Relaxed structures: ScPt4Al3

One point defect at a time was put into ScPt4Al3: Sc vacancy; Pt-on-Sc antisite. The perfect cell has 32 atoms. Its lattice was held, and the atoms relaxed.

A neutral Sc vacancy in ScPt4Al3 (R-3m), 32-atom cell, relaxed in r2SCAN:
{"group": "R-3m", "cell": {"a": 8.558, "c": 23.695}, "sites": [["Al", "3b", 0, 0, 0.5], ["Al", "6c", 0, 0, 0.2455], ["Al", "9d", 0, 0.5, 0.5], ["Al", "18h", 0.0083, 0.5042, 0.7445], ["Pt", "6c", 0, 0, 0.1318], ["Pt", "6c", 0, 0, 0.3964], ["Pt", "18h", 0.0038, 0.5019, 0.131], ["Pt", "18h", 0.0069, 0.5034, 0.395], ["Sc", "9e", 0, 0.5, 0]]}

A neutral Sc vacancy in ScPt4Al3 (R-3m), 32-atom cell, relaxed in PBEsol:
{"group": "R-3m", "cell": {"a": 8.581, "c": 23.132}, "sites": [["Al", "3b", 0, 0, 0.5], ["Al", "6c", 0, 0, 0.2474], ["Al", "9d", 0, 0.5, 0.5], ["Al", "18h", 0.0095, 0.5047, 0.7422], ["Pt", "6c", 0, 0, 0.1311], ["Pt", "6c", 0, 0, 0.3941], ["Pt", "18h", 0.0039, 0.502, 0.1297], ["Pt", "18h", 0.0064, 0.5032, 0.3924], ["Sc", "9e", 0, 0.5, 0]]}

A neutral Pt-on-Sc antisite in ScPt4Al3 (R-3m), 32-atom cell, relaxed in r2SCAN:
{"group": "R-3m", "cell": {"a": 8.558, "c": 23.695}, "sites": [["Al", "3b", 0, 0, 0.5], ["Al", "6c", 0, 0, 0.246], ["Al", "9d", 0, 0.5, 0.5], ["Al", "18h", 0.0062, 0.5031, 0.7458], ["Pt", "3a", 0, 0, 0], ["Pt", "6c", 0, 0, 0.1338], ["Pt", "6c", 0, 0, 0.3957], ["Pt", "18h", 0.0021, 0.5011, 0.3952], ["Pt", "18h", 0.004, 0.502, 0.1307], ["Sc", "9e", 0, 0.5, 0]]}

A neutral Pt-on-Sc antisite in ScPt4Al3 (R-3m), 32-atom cell, relaxed in PBEsol:
{"group": "R-3m", "cell": {"a": 8.581, "c": 23.132}, "sites": [["Al", "3b", 0, 0, 0.5], ["Al", "6c", 0, 0, 0.2479], ["Al", "9d", 0, 0.5, 0.5], ["Al", "18h", 0.0072, 0.5036, 0.7436], ["Pt", "3a", 0, 0, 0], ["Pt", "6c", 0, 0, 0.1331], ["Pt", "6c", 0, 0, 0.3935], ["Pt", "18h", 0.0026, 0.5013, 0.3931], ["Pt", "18h", 0.0043, 0.5022, 0.1297], ["Sc", "9e", 0, 0.5, 0]]}
